Crystal record: BaSr3Ca4Sn4 (Pm)

BaSr3Ca4Sn4 was modelled from BaCaSn (Pnma) by replacing 75% of the Ba by Sr in an ordered pattern.

We optimised the atoms and lattice with plane-wave HSE06 in VASP, keeping the symmetry. For comparison we relaxed it with r2SCAN (VASP), the machine-learned potential PET-MAD-S 1.6 and PBEsol (VASP).

Computing times, on virtual CPUs of a shared AMD EPYC server
Method | k-points | One run
HSE06 (VASP) | 2×3×2 | 8.5 min on 16 CPUs
PBEsol (VASP) | 3×5×3 | 4.6 min on 2 CPUs
r2SCAN (VASP) | 3×5×3 | 4.3 min on 4 CPUs
PET-MAD-S 1.6 | n/a | under 1 s on 1 CPU
One run is the wall time to compute the 12-atom cell from scratch, at fixed geometry with those k-points, plus any analysis of its bands, orbitals and charges, which differs between methods. Semilocal runs correct the energies, forces and stresses of HSE06 (VASP) for a coarse k-mesh, and a single run's time leaves them out.

The HSE06 k-mesh is coarse, which can put its gap about 0.1 eV off.

Property | HSE06 | r2SCAN | PET-MAD-S 1.6 | PBEsol
Band gap (eV) | 0.67 | 0.57 | n/a | 0.24
Formation energy (eV/atom) | −0.746 | −0.810 | −0.816 | −0.715
Volume per atom (Å³) | 36.08 | 35.87 | 35.81 | 34.52
Bulk modulus (GPa) | n/a | n/a | 30 | n/a
Harmonic-mean electron mass (m_e) | n/a | 0.245 | n/a | n/a
Harmonic-mean hole mass (m_e) | n/a | 0.39 | n/a | n/a

In HSE06 the gap is nearly direct.

At 0 K, PET-MAD-S 1.6 finds no imaginary vibration in a supercell of 48 atoms.

data_BaSr3Ca4Sn4
_symmetry_space_group_name_H-M 'Pm'
_symmetry_Int_Tables_number 6
_cell_length_a 8.579
_cell_length_b 5.208
_cell_length_c 9.691
_cell_angle_alpha 90
_cell_angle_beta 90.31
_cell_angle_gamma 90
loop_
_atom_site_label
_atom_site_fract_x
_atom_site_fract_y
_atom_site_fract_z
Ca1 0.6468 0 0.0691
Ca2 0.3561 0.5 0.9283
Ca3 0.8489 0.5 0.5717
Ca4 0.1481 0 0.4318
Sn1 0.7613 0 0.393
Sn2 0.232 0.5 0.6098
Sn3 0.7329 0.5 0.8872
Sn4 0.271 0 0.1096
Sr1 0.5214 0 0.6796
Sr2 0.478 0.5 0.3204
Ba1 0.9806 0.5 0.1829
Sr3 0.0228 0 0.8166